Cubic V3Mn2CoC from first principles

The starting structure is that of Ta3Co3C (Fd-3m), with the Co on one of its sites replaced by Mn, and Ta replaced by V.

VASP relaxed the atoms and the lattice in PBE, with PBE PAW potentials (C, V_pv, Mn_pv, Co), a 520 eV cutoff, Gaussian smearing of 0.1 eV and 4×4×4 k-points along the computed cell's own vectors. The spins are collinear and spin–orbit coupling is left out, so no moment has an orbital part. An atom's moment is the part within a sphere round it, so the atoms' moments needn't add up to the cell's. In a test, such moments on V to Ni lay typically 0.2 to 0.4 μB from measured ordered moments.

Computing times, on virtual CPUs of a shared Intel Xeon server
Method | k-points | Work | Runs | Total CPU time
PBE (VASP) | 4×4×4 | 1 cell of 28 atoms, relaxed | 2 | 1.7 h
A total includes any relaxation, mostly from another method's geometry, and further runs for band edges, spin states, other properties or references, whose cells and meshes can differ.

The PBE formation energy is against the pure elements, each relaxed by the same method, and has no fitted corrections. In a test on known compounds, such values lay typically 0.05 eV per atom from measured enthalpies, and over 0.18 in one case of ten. It doesn't show whether the crystal is stable against other compounds.

Property | Method and value
Net spin moment of the 28-atom cell | PBE gives 13.39 μB
Formation energy | PBE gives −0.226 eV/atom
Volume | PBE gives 11.38 Å³ per atom

In PBE the state given has antiparallel spins that don't cancel, and no gap or one of under 0.1 eV. Its spins started with sizes of 2.5 μB on V, 4 μB on Mn and 2.5 μB on Co. The crystal was relaxed from a start with parallel spins. No other order was tried, so the true one is left open. The relaxation kept the symmetry of the atoms and their starting spins. Any distortions of under 0.02 Å were then averaged out.

The crystal is cubic, Fd-3m (No. 227, origin choice 1), with a = 10.842 Å. These and the sites are of the conventional cell, and the computed one has 28 atoms.

Element | Site | Position | Spin moment in PBE (μB)
C | 16c | 0.1250, 0.1250, 0.1250 | 0.05
V | 48f | 0, 0, 0.1900 | −0.44
Mn | 32e | 0.0848, 0.0848, 0.4152 | 1.86
Co | 16d | 0.1250, 0.1250, 0.6250 | 1.01